Relaxed structures: CoNiCu

In CoNiCu, every Ni atom was replaced by Ru or Pt. Each began in the structure of CoNiCu, and the atoms and the lattice relaxed within its symmetry.

CoNiCu (I4mm), spin-polarized, relaxed in PBE (VASP):
{"group": "I4mm", "cell": {"a": 2.501, "c": 10.788}, "sites": [["Co", "2a", 0, 0, 0.6719], ["Cu", "2a", 0, 0, 0.9996], ["Ni", "2a", 0, 0, 0.3285]]}

CoPtCu (I4mm), held on the lattice of CoNiCu, spin-polarized, relaxed in PBE (VASP):
{"group": "I4mm", "cell": {"a": 2.501, "c": 10.788}, "sites": [["Co", "2a", 0, 0, 0.6623], ["Cu", "2a", 0, 0, 0.0075], ["Pt", "2a", 0, 0, 0.3302]]}
